SrCa2P2 (P-3m1)

The starting structure is a calculated one from the Alexandria database (agm005920164).

How was it computed?
r2SCAN: meta-GGA DFT (VASP), gave the structure
HSE06: hybrid DFT (VASP), at the r2SCAN geometry

Computing times, on virtual CPUs of a shared Intel Xeon server
Method | k-points | One run
r2SCAN (VASP) | 6×6×3 | not given
GLLB-SC (GPAW) | 6×6×3 | 1.8 min on 2 CPUs
rMGGAC (VASP) | 6×6×3 | not given
DD-RSH-CAM (VASP) | 3×3×2 | not given
HSE06 (VASP) | 3×3×2 | not given
One run is the wall time to compute the 5-atom cell from scratch, at fixed geometry with those k-points, plus any analysis of its bands, orbitals and charges, which differs between methods. One run of DD-RSH-CAM (VASP) leaves out the run for its permittivity.

The formation energy's elemental references include orthorhombic P. A mobility here is the drift mobility that phonons alone allow, with no impurities, defects or alloy disorder; a Hall mobility can be 0.6 to 2 times that. It is from the Boltzmann equation at the r2SCAN geometry, with bands fitted to a separate HSE06 run and spin–orbit coupling added. The phonons and couplings are PBEsol's, as the program for them takes no meta-GGA. The phonons are adjusted to match the speeds of sound and zone-centre vibrations of r2SCAN (VASP), and PBEsol's permittivity is lowered by a rule tuned to measured ones. In tests with r2SCAN the mobility was 0.7 to 1.2 times the highest measured one for the purest crystals (Si, Ge, GaAs and InP). Across 33 crystals this ratio was typically 1.3, as it was with PBEsol, and between 0.8 and 5 in four cases out of five. A change of under about 10% can be numerical. A review of the runs doubts the band gap from rMGGAC (VASP), as the run may have ended in a false, metastable or unconverged electronic or spin state.

Where are the atoms?
The crystal is trigonal (P-3m1). Its primitive cell in extended XYZ format, in Å:
5
Lattice="4.7057 0 0 -2.3529 4.0753 0 0 0 7.4932" pbc="T T T"
P 0 2.717 5.655
P 2.353 1.358 1.838
Ca 0 2.717 2.649
Ca 2.353 1.358 4.844
Sr 0 0 0

What does the calculation predict?
Property | r2SCAN | HSE06
Band gap (eV) | 1.98 | 2.35
Formation energy (eV/atom) | −1.339 | n/a
Volume per atom (Å³) | 28.74 | n/a
Electron mobility at 300 K (mean over directions), in cm²/(V s) | 30.6 | n/a

In r2SCAN the gap is indirect; the valence edge is mainly P p and Ca d; the conduction edge is mainly Ca d and Sr d. GLLB-SC in the program GPAW disagrees on the band gap, giving 3.43 eV.

What is known of its stability?
At 0 K, r2SCAN finds no imaginary vibration at the zone centre.